Relaxed structures: BiSbAs2O10

One point defect at a time was put into BiSbAs2O10: O vacancy (site 2 of 5); O vacancy (site 3 of 5); Sb-on-As antisite. The perfect cell has 28 atoms. Its lattice was held, and the atoms relaxed.

A neutral O vacancy (site 2 of 5) in BiSbAs2O10 (P-1), 28-atom cell, relaxed in PBE (Quantum ESPRESSO):
27
Lattice="-4.5158 1.7486 5.1123 3.5647 7.0797 0.0115 -3.4528 5.3089 -5.1106" pbc="T T T"
O -0.504 8.767 -3.722
As -1.795 7.672 -3.417
O -3.278 8.586 -3.387
O -4.144 5.525 -3.192
O -1.55 6.834 -1.915
O -2.411 3.769 -1.729
As -3.879 4.706 -1.687
O -1.6 10.691 -1.355
O -3.417 8.591 -0.455
O -1.24 1.518 -0.406
O -3.82 5.876 -0.395
O 1.916 5.916 -0.398
Bi -0.983 3.553 -0.11
Sb -2.225 7.099 0.016
Bi -3.268 10.606 0.067
O -6.366 8.244 0.411
O -1.134 5.506 0.549
O -0.6 8.15 0.471
O -3.238 12.636 0.508
As -0.353 9.505 1.627
O -1.949 10.328 1.701
O -2.957 7.253 1.931
O -0.341 8.64 3.203
O -1.094 5.581 3.404
As -2.557 6.495 3.429
O -3.832 5.336 3.714
Sb -0.951 8.829 5.103

A neutral O vacancy (site 3 of 5) in BiSbAs2O10 (P-1), 28-atom cell, relaxed in PBE (Quantum ESPRESSO):
27
Lattice="-4.5158 1.7486 5.1123 3.5647 7.0797 0.0115 -3.4528 5.3089 -5.1106" pbc="T T T"
O -0.601 8.715 -3.807
As -1.847 7.661 -3.41
O -3.412 8.418 -3.388
O -4.197 5.433 -3.278
O -2.24 3.95 -1.861
O -1.551 6.876 -1.893
As -3.812 4.676 -1.741
O -1.43 10.6 -1.383
O -1.414 1.657 -0.512
O -3.832 5.894 -0.484
O 2.122 5.818 -0.382
O -3.337 8.654 -0.408
Sb -0.201 0.26 -0.099
Bi -1.12 3.67 -0.003
Sb -2.256 7.132 0.015
Bi -3.226 10.695 0.036
O -1.019 5.657 0.474
O -6.42 8.079 0.491
O -0.535 8.157 0.546
O -2.79 3.469 1.38
As -0.483 9.416 1.741
O -3.002 7.237 1.947
O -1.94 10.263 1.876
O -1.135 5.474 3.274
O -0.171 8.624 3.318
As -2.55 6.381 3.39
O -3.848 5.347 3.896

A neutral Sb-on-As antisite in BiSbAs2O10 (P-1), 28-atom cell, relaxed in PBE (Quantum ESPRESSO):
28
Lattice="-4.5158 1.7486 5.1123 3.5647 7.0797 0.0115 -3.4528 5.3089 -5.1106" pbc="T T T"
Sb 0.09 12.362 -5.042
O -0.561 8.797 -3.782
As -1.818 7.677 -3.447
O -3.296 8.574 -3.386
O -4.226 5.48 -3.155
O -1.541 6.84 -1.961
O -2.385 3.807 -1.746
As -3.871 4.689 -1.647
O -1.55 10.649 -1.228
O -1.17 1.505 -0.451
O -3.823 5.913 -0.407
O 1.922 5.904 -0.421
O -3.398 8.571 -0.443
Bi -1.062 3.554 -0.04
Sb -2.187 7.063 -0.041
Bi -3.346 10.599 0.026
O -0.557 8.179 0.302
O -0.958 5.578 0.378
O -6.372 8.207 0.431
O -3.273 12.602 0.56
O -2.699 3.607 1.337
Sb -0.523 9.459 1.716
O -2.173 10.399 1.791
O -2.798 7.31 1.919
O -0.184 8.541 3.339
O -1.11 5.561 3.37
As -2.59 6.464 3.421
O -3.883 5.349 3.687
